Relaxed structures: Ba3MgFe2O9

One point defect at a time was put into Ba3MgFe2O9: O vacancy (next to 2 Fe); Fe vacancy; Ba vacancy (site 2 of 2). The perfect cell has 30 atoms. Its lattice was held, and the atoms relaxed.

A neutral O vacancy (next to 2 Fe) in Ba3MgFe2O9 (P-3m1), 30-atom cell, spin-polarized, relaxed in r2SCAN:
29
Lattice="5.5771 0 0 -2.7885 4.8299 0 0 0 13.6945" pbc="T T T"
Ba 0 0 0
O 2.789 0.011 0.003
Fe 2.789 1.575 1.174
O 1.498 0.825 2.158
O 4.079 0.825 2.158
O 2.789 3.077 2.205
Ba 0 3.175 2.223
Mg 2.789 4.739 3.419
O 0 1.518 4.536
Ba 2.789 1.575 4.526
O -1.278 3.973 4.732
O 1.278 3.973 4.732
Fe 0 3.029 5.586
O -1.394 2.414 6.847
O 1.394 2.414 6.847
Ba -2.789 4.829 6.847
Fe 2.789 1.799 8.108
O 1.51 0.855 8.962
O 4.067 0.855 8.962
Ba 0 3.254 9.169
O 2.789 3.31 9.158
Mg 0 0.087 10.277
Ba 2.789 1.655 11.472
O 0 1.751 11.487
O -1.289 4.007 11.538
O 1.289 4.007 11.538
Fe 0 3.247 12.521
O -1.391 2.42 13.693
O 1.391 2.42 13.693

A neutral O vacancy (next to 2 Fe) in Ba3MgFe2O9 (P-3m1), 30-atom cell, spin-polarized, relaxed in PBEsol:
29
Lattice="5.5318 0 0 -2.7659 4.7907 0 0 0 13.5818" pbc="T T T"
Ba 0 0 0
O 2.766 0.002 0.001
O -1.382 2.396 0
O 1.382 2.396 0
Fe 2.766 1.565 1.158
O 1.478 0.811 2.147
O 4.054 0.811 2.147
O 2.766 3.056 2.193
Ba 0 3.151 2.201
Mg 2.766 4.705 3.378
O 0 1.527 4.504
Ba 2.766 1.567 4.483
O -1.271 3.953 4.702
O 1.271 3.953 4.702
Fe 0 3.016 5.556
Ba 0 0 6.791
O -1.383 2.395 6.791
O 1.383 2.395 6.791
Fe 2.766 1.774 8.026
O 1.495 0.837 8.88
O 4.037 0.837 8.88
Ba 0 3.224 9.099
O 2.766 3.263 9.078
Mg 0 0.085 10.204
Ba 2.766 1.64 11.381
O 0 1.734 11.388
O -1.288 3.98 11.435
O 1.288 3.98 11.435
Fe 0 3.225 12.424

A neutral O vacancy (next to 2 Fe) in Ba3MgFe2O9 (P-3m1), 30-atom cell, spin-polarized, relaxed in r2SCAN+rVV10:
29
Lattice="5.5554 0 0 -2.7777 4.8111 0 0 0 13.6404" pbc="T T T"
Ba 0 0 0
O 2.778 0.02 0.005
Fe 2.778 1.566 1.167
O 1.489 0.821 2.153
O 4.067 0.821 2.153
O 2.778 3.068 2.196
Ba 0 3.164 2.221
Mg 2.778 4.72 3.403
O 0 1.516 4.518
Ba 2.778 1.57 4.508
O -1.276 3.962 4.712
O 1.276 3.962 4.712
Fe 0 3.023 5.569
O 1.389 2.404 6.82
O 4.167 2.404 6.82
Ba 2.778 4.81 6.82
Fe 2.778 1.785 8.071
O 1.502 0.846 8.928
O 4.054 0.846 8.928
Ba 0 3.239 9.132
O 2.778 3.291 9.122
Mg 0 0.084 10.238
Ba 2.778 1.647 11.42
O 0 1.741 11.439
O -1.287 3.993 11.491
O 1.287 3.993 11.491
Fe 0 3.231 12.474
O -1.382 2.414 13.637
O 1.382 2.414 13.637

A neutral Fe vacancy in Ba3MgFe2O9 (P-3m1), 30-atom cell, spin-polarized, relaxed in r2SCAN:
29
Lattice="5.5771 0 0 -2.7885 4.8299 0 0 0 13.6945" pbc="T T T"
Fe 2.789 1.61 1.087
O 1.509 0.871 2.083
O 4.068 0.871 2.083
O 2.789 3.088 2.083
Ba 0 3.22 2.24
Mg 0 0 3.05
O 0 1.323 4.522
O -1.643 4.169 4.522
O 1.643 4.169 4.522
Ba 2.789 1.61 4.56
Ba 0 0 6.866
O 2.789 0.257 7.016
O 1.617 2.286 7.016
O 3.96 2.286 7.016
Fe 2.789 1.61 8.297
Ba 0 3.22 9.097
O 1.459 0.843 9.199
O 4.118 0.843 9.199
O 2.789 3.145 9.199
Mg 0 0 10.314
Ba 2.789 1.61 11.494
O 0 1.73 11.515
O -1.291 3.965 11.515
O 1.291 3.965 11.515
Fe 0 3.22 12.494
Ba 0 0 13.618
O -1.384 2.421 13.674
O 1.384 2.421 13.674
O 0 4.818 13.674

A neutral Fe vacancy in Ba3MgFe2O9 (P-3m1), 30-atom cell, spin-polarized, relaxed in PBEsol:
29
Lattice="5.5318 0 0 -2.7659 4.7907 0 0 0 13.5818" pbc="T T T"
Fe 2.766 1.597 1.075
O 1.493 0.862 2.073
O 4.039 0.862 2.073
O 2.766 3.067 2.073
Ba 0 3.194 2.24
Mg 0 0 3.045
O 0 1.323 4.513
O -1.62 4.129 4.513
O 1.62 4.129 4.513
Ba 2.766 1.597 4.597
Ba 0 0 6.822
O 2.766 0.186 6.972
O 1.544 2.303 6.972
O 3.988 2.303 6.972
Fe 2.766 1.597 8.1
Ba 0 3.194 9.013
O 1.446 0.835 9.099
O 4.086 0.835 9.099
O 2.766 3.121 9.099
Mg 0 0 10.212
Ba 2.766 1.597 11.363
O 0 1.706 11.419
O -1.288 3.938 11.419
O 1.288 3.938 11.419
Fe 0 3.194 12.398
Ba 0 0 13.507
O -1.373 2.401 13.557
O 1.373 2.401 13.557
O 0 4.779 13.557

A neutral Fe vacancy in Ba3MgFe2O9 (P-3m1), 30-atom cell, spin-polarized, relaxed in r2SCAN+rVV10:
29
Lattice="5.5554 0 0 -2.7777 4.8111 0 0 0 13.6404" pbc="T T T"
Fe 2.778 1.604 1.081
O 1.501 0.867 2.079
O 4.054 0.867 2.079
O 2.778 3.078 2.079
Ba 0 3.207 2.244
Mg 0 0 3.043
O 0 1.324 4.511
Ba 2.778 1.604 4.539
O -1.631 4.149 4.511
O 1.631 4.149 4.511
Ba 0 0 6.844
O 2.778 0.25 6.978
O 1.605 2.281 6.978
O 3.95 2.281 6.978
Fe 2.778 1.604 8.257
Ba 0 3.207 9.055
O 1.452 0.838 9.16
O 4.104 0.838 9.16
O 2.778 3.135 9.16
Mg 0 0 10.276
Ba 2.778 1.604 11.445
O 0 1.72 11.466
O -1.288 3.951 11.466
O 1.288 3.951 11.466
Fe 0 3.207 12.447
Ba 0 0 13.567
O -1.377 2.412 13.621
O 1.377 2.412 13.621
O 0 4.798 13.621

A neutral Ba vacancy (site 2 of 2) in Ba3MgFe2O9 (P-3m1), 30-atom cell, spin-polarized, relaxed in r2SCAN+rVV10:
29
Lattice="5.5554 0 0 -2.7777 4.8111 0 0 0 13.6404" pbc="T T T"
O 2.75 0.123 0.02
O 4.046 2.369 0.02
Ba -2.734 4.786 0.056
Fe 3.017 1.466 1.196
O 4.192 0.787 2.184
O 1.569 0.914 2.173
O 2.771 2.995 2.173
Mg -2.657 4.741 3.326
Ba 2.827 1.575 4.507
O 0.008 1.65 4.585
O 1.353 3.979 4.585
O -1.293 3.954 4.683
Fe 0.116 3.14 5.408
O 1.156 2.54 6.706
Ba 0 0 6.829
O 2.725 0.181 6.925
O 3.983 2.361 6.925
Fe 2.855 1.559 8.064
O 1.443 0.88 9.027
O 2.737 3.122 9.027
O 4.091 0.846 9.084
Ba -0.01 3.213 9.064
Mg -2.73 4.783 10.255
Ba 2.767 1.61 11.403
O -0.025 1.721 11.48
O -1.335 3.978 11.505
O 1.275 3.973 11.48
Fe 0.029 3.191 12.469
O 1.185 2.523 13.583
